Relaxed structures from a DFT study of Mo on Si's site in HfSiO4 (I41/amd)

They can include metastable forms and reference structures, such as a clean host or a free molecule. Learned potentials proposed many of the starting structures, and made any amorphous part.

A periodic cell (Hf16MoO64Si15, net moment 2 μB), relaxed in DD-RSH-CAM:
96
Lattice="6.5812 -6.5812 5.9708 6.5812 6.5812 5.9708 -6.5812 -6.5812 5.9708" pbc="T T T"
O -1.201 -1.611 2.65
O 1.202 -1.61 2.652
Si 0 -1.639 3.729
Hf 3.327 1.643 3.789
O 3.291 -2.846 4.153
O 3.309 -0.439 4.156
O 0.001 -2.854 4.794
O 0 -0.447 4.822
Hf -0.002 -4.936 5.223
Si 3.294 -1.643 5.226
O -4.49 -4.937 5.629
O 4.489 -4.938 5.626
O -2.083 -4.937 5.657
O 2.084 -4.938 5.654
O 2.106 1.645 5.74
O 4.517 1.645 5.664
O 2.091 -1.647 6.299
O 4.499 -1.629 6.295
Si -3.298 -4.937 6.722
Si 3.298 -4.937 6.721
Hf -0.002 -1.659 6.699
Hf 6.583 -1.609 6.657
Hf 6.584 4.899 6.661
Si 3.325 1.644 6.764
O 6.58 -6.228 6.903
O 6.58 -3.644 6.903
O 0.001 -6.136 7.121
O 0.001 -3.738 7.121
O 6.581 0.444 7.144
O 6.581 2.845 7.144
O -3.325 -6.139 7.798
O 3.326 -6.137 7.798
O -3.326 -3.736 7.8
O 3.326 -3.736 7.799
O 3.337 0.435 7.827
O 3.338 2.854 7.827
Hf -3.298 -8.221 8.209
Hf 3.298 -8.22 8.215
Si 0 -4.937 8.2
Mo 6.583 -4.936 8.21
Hf 3.298 -1.653 8.212
Si 6.582 1.645 8.221
O -1.21 -8.18 8.594
O 1.21 -8.18 8.593
O -1.21 -1.694 8.594
O 1.209 -1.693 8.593
O 5.38 -1.681 8.622
O 7.782 -1.682 8.622
O -1.199 -4.936 9.278
O 1.2 -4.936 9.277
O 5.381 1.644 9.298
O 7.78 1.644 9.3
O 5.289 -4.937 9.517
O 7.874 -4.94 9.518
Si 0 -8.193 9.655
Si 0 -1.68 9.657
Si 6.581 -1.654 9.7
Hf 3.305 1.646 9.722
Hf 9.858 1.646 9.715
Hf 3.255 -4.938 9.766
O 3.291 -9.428 10.123
O 3.274 -7.019 10.127
O 3.273 -2.854 10.126
O 9.889 -2.853 10.126
O 3.291 -0.445 10.123
O 9.872 -0.447 10.122
O -0.001 -9.413 10.679
O 0 -0.461 10.68
O -0.001 -7.001 10.755
O -0.001 -2.872 10.756
O 6.583 -2.846 10.792
O 6.582 -0.439 10.766
Hf 0.002 -11.517 11.102
Si 3.288 -8.225 11.195
Hf 0.003 -4.938 11.198
Si 3.288 -1.649 11.194
Si 9.875 -1.649 11.196
Hf 6.58 -4.939 11.29
O 2.065 -4.936 11.636
O 4.477 -4.936 11.713
O 2.082 -8.21 12.263
O 4.491 -8.229 12.268
O 2.083 -1.663 12.264
O 11.08 -1.663 12.266
O 4.491 -1.646 12.267
O 8.673 -1.645 12.27
Si 3.257 -4.937 12.736
Hf 6.58 -1.633 12.673
O 6.582 -6.154 13.128
O 6.582 -3.72 13.127
O 3.244 -6.148 13.798
O 3.244 -3.726 13.797
Hf 3.283 -8.234 14.175
Si 6.581 -4.936 14.181
O 5.365 -4.937 15.236
O 7.798 -4.937 15.235

A periodic cell (Hf16MoO64Si15, charge -1, net moment 3 μB), relaxed in DD-RSH-CAM:
96
Lattice="6.5812 -6.5812 5.9708 6.5812 6.5812 5.9708 -6.5812 -6.5812 5.9708" pbc="T T T"
O -1.2 -1.591 2.648
O 1.202 -1.592 2.649
Si 0 -1.626 3.725
Hf 3.284 1.645 3.815
O 3.287 -2.842 4.151
O 3.308 -0.438 4.16
O -0.001 -2.857 4.78
O -0.001 -0.47 4.852
Hf 0.001 -4.937 5.225
Si 3.294 -1.643 5.225
O -4.467 -4.936 5.598
O 4.468 -4.938 5.598
O -2.08 -4.936 5.67
O 2.08 -4.937 5.67
O 4.524 1.644 5.67
O 2.117 1.645 5.801
O 2.095 -1.65 6.298
O 4.499 -1.629 6.29
Hf 6.581 -1.653 6.635
Hf 6.581 4.942 6.635
Si -3.31 -4.937 6.725
Si 3.311 -4.937 6.725
Hf 0 -1.664 6.695
O 6.583 -6.214 6.785
O 6.579 -3.659 6.785
Si 3.351 1.645 6.787
O -0.001 -6.134 7.115
O 0.001 -3.74 7.114
O 6.582 0.439 7.149
O 6.581 2.85 7.149
O -3.345 -6.138 7.801
O 3.346 -6.137 7.802
O -3.346 -3.736 7.802
O 3.345 -3.735 7.801
O 3.367 0.43 7.843
O 3.368 2.86 7.843
Hf -3.304 -8.214 8.211
Hf 3.305 -8.213 8.209
Si 0 -4.937 8.202
Mo 6.581 -4.936 8.21
Hf 3.304 -1.66 8.21
Si 6.581 1.645 8.219
O -1.214 -8.151 8.578
O 1.215 -8.15 8.578
O -1.215 -1.723 8.578
O 1.215 -1.723 8.578
O 5.38 -1.701 8.62
O 7.782 -1.701 8.618
O -1.205 -4.936 9.272
O 1.206 -4.937 9.272
O 5.385 1.644 9.306
O 7.778 1.645 9.306
Si 0 -8.167 9.634
O 5.304 -4.936 9.635
O 7.859 -4.94 9.635
Si 0 -1.706 9.634
Si 6.581 -1.666 9.695
Hf 3.308 1.645 9.726
Hf 9.855 1.644 9.728
Hf 3.298 -4.937 9.784
O 3.296 -9.422 10.121
O 3.274 -7.019 10.131
O 3.274 -2.854 10.13
O 9.888 -2.855 10.131
O 3.295 -0.451 10.122
O 9.867 -0.451 10.121
O 0.001 -9.401 10.619
O 0 -0.472 10.619
O 0 -6.994 10.75
O 0.001 -2.879 10.75
O 6.582 -2.823 10.822
O 6.582 -0.435 10.75
Hf 0 -11.518 11.094
Si 3.288 -8.224 11.196
Hf 0 -4.937 11.195
Si 3.288 -1.649 11.196
Si 9.875 -1.649 11.195
Hf 6.582 -4.937 11.297
O 2.058 -4.937 11.641
O 4.465 -4.937 11.772
O 2.083 -8.211 12.261
O 4.486 -8.232 12.271
O 2.083 -1.663 12.261
O 11.08 -1.662 12.26
O 4.486 -1.642 12.27
O 8.677 -1.641 12.27
Hf 6.582 -1.629 12.665
Si 3.231 -4.937 12.757
O 6.581 -6.165 13.142
O 6.581 -3.709 13.142
O 3.213 -6.152 13.813
O 3.214 -3.722 13.813
Hf 3.277 -8.242 14.182
Si 6.582 -4.937 14.181
O 5.354 -4.937 15.22
O 7.809 -4.937 15.22

A periodic cell (Hf16MoO64Si15, charge -2, net moment 4 μB), relaxed in DD-RSH-CAM:
96
Lattice="6.5812 -6.5812 5.9708 6.5812 6.5812 5.9708 -6.5812 -6.5812 5.9708" pbc="T T T"
O -1.207 -1.62 2.649
O 1.206 -1.577 2.67
Si -0.012 -1.632 3.727
O 1.396 1.37 3.779
Hf 3.353 1.64 3.85
O 3.272 -2.848 4.154
O 3.368 -0.453 4.164
O -0.006 -2.87 4.776
O -0.067 -0.497 4.87
Hf -0.039 -4.944 5.233
Si 3.284 -1.647 5.226
O 4.417 -4.953 5.561
O -4.5 -4.925 5.57
O -2.13 -4.936 5.673
O 2.045 -4.941 5.672
O 4.533 1.647 5.689
O 2.104 1.746 5.875
O 2.072 -1.633 6.283
O 4.472 -1.608 6.301
Hf 6.555 -1.669 6.628
Si 3.289 -4.935 6.714
Hf -0.015 -1.664 6.697
Hf 6.567 4.984 6.65
O 6.454 -6.204 6.831
Si -3.382 -4.938 6.752
O 6.35 -3.622 6.792
Si 3.357 1.67 6.81
O -0.01 -6.138 7.118
O -0.015 -3.743 7.121
O 6.581 0.445 7.145
O 6.585 2.86 7.154
O -3.243 -6.165 7.797
O 3.336 -6.14 7.781
O -3.252 -3.718 7.811
O 3.321 -3.719 7.77
O 3.355 0.44 7.848
O 3.408 2.873 7.875
Mo 7.035 -4.873 8.145
Hf -3.299 -8.207 8.212
Hf 3.311 -8.203 8.217
Si 0.026 -4.942 8.209
Hf 3.301 -1.655 8.211
Si 6.572 1.649 8.214
O -1.206 -8.169 8.572
O 1.217 -8.154 8.573
O -1.216 -1.702 8.592
O 1.207 -1.709 8.577
O 5.359 -1.659 8.636
O 7.771 -1.732 8.61
O -1.166 -4.943 9.295
O 1.234 -4.935 9.265
O 5.382 1.633 9.313
O 7.769 1.638 9.301
O 5.35 -4.905 9.524
Si 0.005 -8.164 9.63
Si 0.002 -1.695 9.645
Hf 3.407 -4.931 9.739
Si 6.571 -1.674 9.689
Hf 9.835 1.641 9.717
Hf 3.292 1.651 9.742
O 3.287 -9.414 10.129
O 3.283 -7.018 10.129
O 9.877 -2.854 10.132
O 3.267 -2.848 10.123
O 9.843 -0.458 10.114
O 3.277 -0.449 10.124
O 0.01 -9.399 10.611
O 0.007 -0.464 10.636
O -0.001 -6.994 10.744
O 0.003 -2.869 10.754
O 6.611 -2.845 10.797
O 6.581 -0.45 10.752
Hf -0.058 -11.506 11.138
Si 3.281 -8.218 11.198
Hf 6.564 -4.961 11.239
Hf 0.037 -4.931 11.196
Si 9.86 -1.651 11.196
Si 3.282 -1.649 11.194
O 2.066 -4.932 11.642
O 4.468 -4.947 11.74
O 2.075 -8.226 12.262
O 4.474 -8.224 12.28
O 4.492 -1.665 12.253
O 11.068 -1.672 12.252
O 2.084 -1.641 12.27
O 8.669 -1.644 12.273
Si 3.24 -4.937 12.74
Hf 6.579 -1.644 12.659
O 6.567 -6.161 13.132
O 6.541 -3.708 13.131
O 3.223 -6.15 13.8
O 3.231 -3.725 13.801
Hf 3.275 -8.245 14.179
Si 6.572 -4.933 14.173
O 5.346 -4.943 15.221
O 7.796 -4.924 15.21

A periodic cell (Hf16MoO64Si15, charge -3, net moment 3 μB), relaxed in DD-RSH-CAM:
96
Lattice="6.5812 -6.5812 5.9708 6.5812 6.5812 5.9708 -6.5812 -6.5812 5.9708" pbc="T T T"
O -1.224 -1.617 2.7
O 1.21 -1.615 2.699
Si -0.006 -1.668 3.752
Hf 3.23 1.627 3.804
O 3.324 -2.854 4.173
O 3.318 -0.452 4.191
O -0.004 -2.905 4.801
O -0.004 -0.519 4.877
Hf -0.006 -5.057 5.213
Si 3.318 -1.659 5.255
O -4.471 -4.956 5.602
O 4.463 -4.945 5.606
O -2.088 -4.953 5.684
O 2.079 -4.951 5.681
O 4.508 1.653 5.675
O 2.107 1.646 5.771
O 2.097 -1.673 6.308
O 4.497 -1.633 6.347
O 6.603 -3.489 6.483
Si -3.325 -4.945 6.733
Si 3.313 -4.945 6.734
Hf -0.006 -1.7 6.702
Hf 6.575 5.087 6.725
Si 3.329 1.654 6.779
Hf 6.577 -1.556 6.928
O 6.572 -6.122 6.955
O -0.003 -6.145 7.107
O -0.005 -3.764 7.149
O 6.577 0.547 7.114
O 6.575 2.923 7.181
O -3.334 -6.146 7.806
O 3.32 -6.148 7.804
O -3.371 -3.736 7.806
O 3.357 -3.738 7.809
O 3.328 0.441 7.828
O 3.327 2.856 7.85
Hf -3.296 -8.211 8.222
Hf 3.282 -8.213 8.225
Si -0.006 -4.972 8.217
Mo 6.574 -4.29 8.221
Hf 3.302 -1.633 8.231
Si 6.576 1.714 8.226
O -1.228 -8.093 8.565
O 1.213 -8.106 8.569
O -1.214 -1.72 8.603
O 1.202 -1.721 8.602
O 5.282 -1.326 8.714
O 7.868 -1.337 8.714
O -1.213 -4.993 9.285
O 1.2 -4.994 9.286
O 5.373 1.646 9.31
O 7.778 1.646 9.311
Si -0.01 -8.267 9.626
O 5.308 -5.034 9.557
O 7.84 -5.027 9.556
Si 6.572 -1.908 9.6
Si -0.006 -1.746 9.669
Hf 3.283 1.626 9.734
Hf 9.869 1.627 9.732
Hf 3.339 -4.956 9.777
O 3.243 -9.437 10.147
O 3.291 -2.852 10.136
O 9.862 -2.851 10.135
O -0.027 -9.721 10.162
O 3.252 -7.034 10.158
O 3.216 -0.444 10.156
O 9.931 -0.443 10.159
O -0.007 -2.943 10.735
O -0.004 -0.54 10.707
O -0.007 -7.163 10.815
O 6.576 -0.554 10.786
O 6.572 -2.886 10.931
Hf -0.005 -11.582 11.104
Si 3.253 -8.238 11.225
Hf -0.005 -4.969 11.193
Hf 6.574 -4.996 11.244
Si 3.264 -1.653 11.211
Si 9.885 -1.653 11.212
O 2.061 -4.927 11.646
O 4.461 -4.94 11.743
O 4.476 -8.253 12.276
O 2.076 -8.202 12.319
O 2.068 -1.672 12.287
O 4.458 -1.653 12.282
O 8.69 -1.657 12.284
O 11.081 -1.672 12.288
Hf 6.574 -1.65 12.649
Si 3.239 -4.928 12.75
O 6.578 -6.195 13.106
O 6.572 -3.753 13.184
O 3.238 -6.139 13.801
O 3.244 -3.724 13.82
Hf 3.268 -8.213 14.199
Si 6.574 -4.993 14.195
O 5.326 -5.142 15.201
O 7.823 -5.13 15.202

A periodic cell (Hf16MoO64Si15, charge -4, net moment 2 μB), relaxed in DD-RSH-CAM:
96
Lattice="6.5812 -6.5812 5.9708 6.5812 6.5812 5.9708 -6.5812 -6.5812 5.9708" pbc="T T T"
O 1.243 -1.603 2.614
O -1.155 -1.372 2.627
Si 0.153 -0.619 3.36
Hf 3.167 1.6 3.827
O 3.283 -2.893 4.16
O 3.252 -0.496 4.163
O -0.155 -2.987 5.025
O -0.033 -0.504 4.963
Si 3.247 -1.698 5.232
Hf -0.025 -4.879 5.276
O -2.091 -5.222 5.551
O 4.444 -4.955 5.632
O 2.068 -4.978 5.676
O -4.457 -4.889 5.675
O 2.059 1.65 5.686
O 4.473 1.615 5.728
O 2.065 -1.699 6.317
O 4.455 -1.641 6.3
Hf -0.088 -1.79 6.634
Si 3.278 -4.959 6.74
Si -3.196 -4.923 6.708
Hf 6.547 -1.7 6.692
Hf 6.571 4.968 6.659
Si 3.257 1.638 6.769
O 6.507 -6.19 6.924
O 6.459 -3.645 6.951
O 6.551 0.459 7.149
O -0.035 -6.21 7.2
O 6.552 2.869 7.157
O 0.081 -3.819 7.268
O -2.611 -3.596 7.348
O 3.261 -6.164 7.803
O -3.262 -6.116 7.81
O 3.276 -3.757 7.811
O 3.232 0.42 7.82
O 3.277 2.85 7.83
Hf -3.314 -8.237 8.207
Hf 3.366 -8.216 8.245
Hf 3.24 -1.683 8.206
Si 6.553 1.665 8.228
Si -0.03 -5.023 8.295
Mo 7.002 -4.949 8.479
O 8.621 -3.929 8.528
O -1.216 -8.209 8.617
O 1.22 -8.214 8.621
O -1.248 -1.703 8.613
O 1.199 -1.73 8.632
O 7.727 -1.55 8.621
O 5.318 -1.67 8.659
O 5.324 1.622 9.251
O 7.745 1.65 9.316
O -1.24 -5.018 9.367
O 1.177 -5.024 9.361
O 5.261 -4.992 9.492
Si 0.001 -8.214 9.674
Si -0.035 -1.7 9.656
Si 6.548 -1.663 9.708
Hf 3.286 1.611 9.742
Hf 9.83 1.58 9.732
Hf 3.301 -4.963 9.769
O 3.372 -9.441 10.143
O 3.203 -7.046 10.126
O 3.263 -2.888 10.145
O 3.234 -0.492 10.098
O 9.994 -2.882 10.185
O 9.848 -0.465 10.177
O -0.02 -9.435 10.686
O -0.016 -0.481 10.693
O -0.015 -7.04 10.787
O -0.028 -2.887 10.764
O 6.587 -2.88 10.781
O 6.564 -0.488 10.806
Si 3.294 -8.231 11.212
Hf -0.044 -4.957 11.236
Si 3.284 -1.672 11.19
Si 9.882 -1.669 11.22
Hf -0.031 -11.508 11.258
Hf 6.477 -4.996 11.287
O 2.021 -4.965 11.68
O 4.407 -4.969 11.736
O 2.061 -8.33 12.256
O 4.446 -7.986 12.279
O 2.089 -1.663 12.255
O 4.485 -1.687 12.265
O 8.672 -1.694 12.285
O 11.068 -1.678 12.304
Hf 6.591 -1.662 12.677
Si 3.199 -4.997 12.777
O 6.588 -6.171 13.182
O 6.561 -3.731 13.172
O 3.181 -6.191 13.846
O 3.226 -3.755 13.806
Hf 3.225 -8.471 14.158
Si 6.564 -4.963 14.229
O 5.337 -4.953 15.273
O 7.779 -4.937 15.293

A periodic cell (Hf16MoO64Si15, charge -2, net moment 2 μB), relaxed in DD-RSH-CAM:
96
Lattice="6.5812 -6.5812 5.9708 6.5812 6.5812 5.9708 -6.5812 -6.5812 5.9708" pbc="T T T"
O -1.205 -1.622 2.632
O 1.202 -1.591 2.691
Si -0.029 -1.645 3.738
Hf 3.179 1.66 3.716
O 1.28 1.071 3.879
O 3.387 -0.454 4.129
O 3.281 -2.85 4.156
O 0.002 -2.9 4.768
O -0.197 -0.554 4.914
Hf 0.005 -4.96 5.216
Si 3.288 -1.629 5.211
O -2.076 -4.973 5.628
O -4.475 -4.881 5.635
O 4.457 -4.942 5.589
O 2.079 -4.945 5.669
O 4.52 1.668 5.68
O 2.082 1.845 5.85
O 2.068 -1.61 6.264
O 4.472 -1.615 6.3
Hf 6.564 -1.669 6.639
Si -3.274 -4.91 6.712
Si 3.313 -4.926 6.723
Hf -0.028 -1.684 6.706
Hf 6.575 4.966 6.654
O 6.471 -3.641 6.842
Si 3.342 1.7 6.773
O 6.579 -6.192 6.854
O 0.001 -6.147 7.116
O -0.009 -3.756 7.114
O 6.577 0.443 7.132
O 6.593 2.864 7.153
O -3.139 -3.686 7.739
O -3.322 -6.13 7.77
O 3.358 -6.128 7.794
O 3.324 -3.71 7.778
O 3.319 0.462 7.822
O 3.402 2.88 7.877
Hf -3.303 -8.209 8.217
Hf 3.309 -8.201 8.211
Si 0.006 -4.95 8.213
Hf 3.297 -1.636 8.198
Si 6.581 1.643 8.201
Mo 6.936 -4.92 8.274
O -1.208 -8.171 8.565
O 1.217 -8.171 8.584
O -1.211 -1.686 8.597
O 1.212 -1.708 8.583
O 5.358 -1.669 8.636
O 7.775 -1.685 8.6
O -1.195 -4.957 9.283
O 1.228 -4.936 9.259
O 5.387 1.623 9.291
O 7.779 1.627 9.293
O 5.381 -4.877 9.539
Si -0.004 -8.172 9.634
Hf 3.377 -4.92 9.743
Si 0.005 -1.684 9.651
Si 6.58 -1.683 9.684
Hf 9.855 1.644 9.719
Hf 3.304 1.658 9.717
O 3.305 -9.413 10.135
O 3.286 -7.013 10.121
O 3.272 -2.838 10.122
O 9.841 -2.84 10.095
O 3.264 -0.436 10.119
O 9.859 -0.445 10.118
O -0.013 -9.399 10.632
O -0.004 -7 10.742
O 0.012 -0.457 10.652
O 0.001 -2.862 10.754
O 6.632 -2.86 10.79
O 6.589 -0.462 10.751
Hf -0.026 -11.497 11.161
Si 3.284 -8.208 11.198
Hf -0.02 -4.933 11.177
Si 9.861 -1.653 11.182
Si 3.281 -1.639 11.191
Hf 6.55 -4.992 11.289
O 2.048 -4.924 11.628
O 4.442 -4.955 11.726
O 11.073 -1.668 12.238
O 4.493 -1.641 12.249
O 2.07 -8.207 12.251
O 4.461 -8.217 12.294
O 2.087 -1.654 12.272
O 8.678 -1.632 12.274
Si 3.216 -4.931 12.733
Hf 6.585 -1.65 12.658
O 6.585 -6.161 13.156
O 6.528 -3.709 13.154
O 3.223 -6.139 13.799
O 3.233 -3.719 13.798
Hf 3.275 -8.233 14.171
Si 6.578 -4.931 14.197
O 5.353 -4.948 15.239
O 7.801 -4.913 15.241

A periodic cell (Hf16MoO64Si15, charge -3, net moment 1 μB), relaxed in DD-RSH-CAM:
96
Lattice="6.5812 -6.5812 5.9708 6.5812 6.5812 5.9708 -6.5812 -6.5812 5.9708" pbc="T T T"
O -1.215 -1.606 2.663
O 1.209 -1.617 2.655
O 1.543 1.109 3.299
Si 0 -1.61 3.731
Hf 3.344 1.636 3.783
O 3.288 -2.848 4.155
O 3.407 -0.452 4.159
O 0.006 -2.823 4.788
O -0.014 -0.441 4.85
Si 3.307 -1.646 5.218
Hf 0 -5.005 5.255
O -4.466 -4.976 5.633
O -2.082 -4.86 5.631
O 4.467 -4.925 5.626
O 2.088 -4.896 5.663
O 2.072 1.697 5.671
O 4.49 1.655 5.691
O 2.107 -1.634 6.288
O 4.502 -1.632 6.288
Hf 6.586 -1.615 6.623
Si -3.266 -4.942 6.713
Si 3.293 -4.934 6.73
Hf 0.009 -1.629 6.683
Si 3.261 1.661 6.741
Hf 6.577 5.022 6.677
O 6.608 -3.631 6.841
O 6.515 -6.2 6.899
O 6.566 0.456 7.135
O 0.006 -3.675 7.158
O 6.571 2.854 7.154
O -0.001 -6.069 7.254
O -3.116 -6.165 7.733
O 3.247 -6.151 7.775
O -3.333 -3.74 7.789
O 3.325 -3.737 7.808
O 3.283 0.44 7.795
O 3.291 2.857 7.817
Hf -3.284 -8.193 8.204
Hf 3.286 -8.209 8.199
Hf 3.347 -1.656 8.207
Si 6.571 1.645 8.227
Si 0.009 -4.845 8.256
Mo 6.682 -4.732 8.425
O -1.215 -8.163 8.594
O 1.228 -8.146 8.604
O 5.394 -1.775 8.571
O -1.213 -1.695 8.604
O 1.233 -1.699 8.604
O 7.814 -1.661 8.598
O 1.204 -4.857 9.328
O -1.185 -4.844 9.332
O 5.353 1.651 9.274
O 7.783 1.653 9.289
Si 6.644 -2.549 9.352
O 5.175 -5.181 9.488
Si 0.002 -8.162 9.636
Si 0.011 -1.676 9.651
Hf 3.295 1.649 9.714
Hf 9.852 1.653 9.735
Hf 3.254 -4.945 9.778
O 3.286 -9.429 10.117
O 3.241 -7.026 10.133
O 3.296 -2.851 10.137
O 9.854 -2.845 10.116
O 3.319 -0.444 10.108
O 9.883 -0.437 10.13
O -0.002 -9.378 10.658
O -0.006 -6.964 10.738
O 0.009 -0.446 10.65
O 0.002 -2.844 10.772
O 6.484 -2.747 10.952
O 6.58 -0.317 10.967
Hf -0.006 -11.531 11.188
Si 3.291 -8.229 11.188
Hf -0.015 -4.892 11.239
Hf 6.487 -4.862 11.198
Si 3.298 -1.637 11.194
Si 9.861 -1.644 11.192
O 2.046 -4.936 11.67
O 4.443 -4.918 11.734
O 2.088 -8.201 12.247
O 2.078 -1.627 12.247
O 4.483 -8.223 12.268
O 4.457 -1.662 12.298
O 8.686 -1.656 12.281
O 11.072 -1.669 12.253
Hf 6.568 -1.509 12.607
Si 3.234 -4.924 12.759
O 6.567 -3.717 13.136
O 6.583 -6.169 13.168
O 3.243 -6.141 13.805
O 3.229 -3.715 13.811
Hf 3.26 -8.23 14.176
Si 6.573 -4.922 14.187
O 5.351 -4.928 15.249
O 7.794 -4.923 15.251

A periodic cell (Hf16MoO64Si15, charge +1, net moment 1 μB), relaxed in HSE06:
96
Lattice="6.5812 -6.5812 5.9708 6.5812 6.5812 5.9708 -6.5812 -6.5812 5.9708" pbc="T T T"
O -1.199 -1.607 2.636
O 1.215 -1.632 2.658
Si 0 -1.636 3.73
Hf 3.37 1.641 3.773
O 3.314 -0.432 4.15
O 3.302 -2.862 4.157
O -0.006 -2.851 4.803
O -0.037 -0.415 4.804
Hf 0.002 -4.935 5.227
Si 3.292 -1.643 5.224
O 4.522 -4.972 5.647
O -4.52 -4.899 5.645
O -2.084 -4.93 5.646
O 2.084 -4.942 5.648
O 4.52 1.645 5.658
O 2.091 1.652 5.695
O 2.073 -1.632 6.292
O 4.503 -1.621 6.3
Si -3.299 -4.934 6.719
Si 3.299 -4.936 6.72
Hf -0.004 -1.66 6.705
Hf 6.574 -1.566 6.676
Si 3.31 1.649 6.747
Hf 6.585 4.859 6.678
O 6.711 -6.229 6.991
O 6.453 -3.641 6.991
O 0 -6.143 7.121
O -0.001 -3.727 7.121
O 6.582 0.448 7.139
O 6.582 2.844 7.139
O -3.304 -6.149 7.79
O 3.329 -6.134 7.813
O -3.329 -3.737 7.814
O 3.303 -3.72 7.79
O 3.314 0.438 7.818
O 3.324 2.865 7.813
Hf -3.289 -8.227 8.215
Hf 3.298 -8.218 8.208
Si 0.001 -4.935 8.192
Mo 6.581 -4.935 8.211
Hf 3.289 -1.644 8.206
Si 6.581 1.646 8.228
O -1.208 -8.203 8.603
O 1.219 -8.193 8.608
O -1.217 -1.678 8.607
O 1.208 -1.668 8.604
O 5.367 -1.657 8.63
O 7.779 -1.683 8.606
O -1.198 -4.935 9.28
O 1.198 -4.934 9.281
O 5.374 1.647 9.301
O 7.789 1.646 9.3
O 7.876 -5.064 9.429
O 5.287 -4.806 9.43
Si 0.003 -8.207 9.674
Hf 3.212 -4.93 9.739
Si -0.003 -1.664 9.675
Si 6.582 -1.653 9.701
Hf 9.857 1.642 9.719
Hf 3.306 1.653 9.713
O 3.296 -9.426 10.113
O 3.288 -7.004 10.129
O 3.268 -2.856 10.12
O 9.875 -2.868 10.129
O 3.279 -0.428 10.127
O 9.867 -0.442 10.112
O 0.007 -9.425 10.726
O -0.006 -0.445 10.726
O 0 -6.996 10.763
O 0.002 -2.874 10.764
O 6.617 -2.874 10.776
O 6.587 -0.439 10.774
Hf -0.002 -11.516 11.086
Si 3.288 -8.223 11.197
Hf -0.002 -4.936 11.194
Si 3.29 -1.645 11.196
Si 9.875 -1.647 11.195
Hf 6.583 -4.936 11.303
O 2.061 -4.934 11.627
O 4.489 -4.942 11.665
O 2.068 -8.222 12.263
O 4.493 -8.23 12.28
O 2.08 -1.667 12.273
O 4.507 -1.656 12.264
O 8.67 -1.639 12.278
O 11.095 -1.648 12.262
Si 3.271 -4.938 12.717
Hf 6.589 -1.628 12.678
O 6.579 -6.151 13.118
O 6.583 -3.719 13.117
O 3.257 -6.152 13.785
O 3.267 -3.728 13.788
Hf 3.284 -8.235 14.183
Si 6.582 -4.935 14.181
O 5.364 -4.937 15.243
O 7.798 -4.933 15.244
